Relaxed structures: WTiO4

A uniaxial stress strained WTiO4 along [010]. Positive strain is tensile. Indices refer to the conventional cell of the ordered crystal (Cmmm). On the tetragonal axes of the simpler crystal in which Ti and W aren't told apart, [010] is of the type <110>. The atoms and the rest of the lattice relaxed, so that the only stress is the imposed one.

WTiO4 (Cmmm), +0.8% uniaxial strain along [010], relaxed in PBEsol (VASP):
{"group": "Cmmm", "cell": {"a": 6.634, "b": 6.914, "c": 2.831}, "sites": [["O", "4g", 0.2049, 0, 0], ["O", "4j", 0, 0.2909, 0.5], ["Ti", "2d", 0, 0, 0.5], ["W", "2b", 0, 0.5, 0]]}

WTiO4 (Cmmm), +1.6% uniaxial strain along [010], relaxed in PBEsol (VASP):
{"group": "Cmmm", "cell": {"a": 6.637, "b": 6.969, "c": 2.822}, "sites": [["O", "4g", 0.2051, 0, 0], ["O", "4j", 0, 0.2911, 0.5], ["Ti", "2d", 0, 0, 0.5], ["W", "2b", 0, 0.5, 0]]}

WTiO4 (Cmmm), +2.4% uniaxial strain along [010], relaxed in PBEsol (VASP):
{"group": "Cmmm", "cell": {"a": 6.64, "b": 7.024, "c": 2.814}, "sites": [["O", "4g", 0.2052, 0, 0], ["O", "4j", 0, 0.2915, 0.5], ["Ti", "2d", 0, 0, 0.5], ["W", "2b", 0, 0.5, 0]]}

WTiO4 (Cmmm), +2.4% uniaxial strain along [010], other dimensions held, relaxed in PBEsol (VASP):
{"group": "Cmmm", "cell": {"a": 6.631, "b": 7.024, "c": 2.84}, "sites": [["O", "4g", 0.2044, 0, 0], ["O", "4j", 0, 0.2926, 0.5], ["Ti", "2d", 0, 0, 0.5], ["W", "2b", 0, 0.5, 0]]}
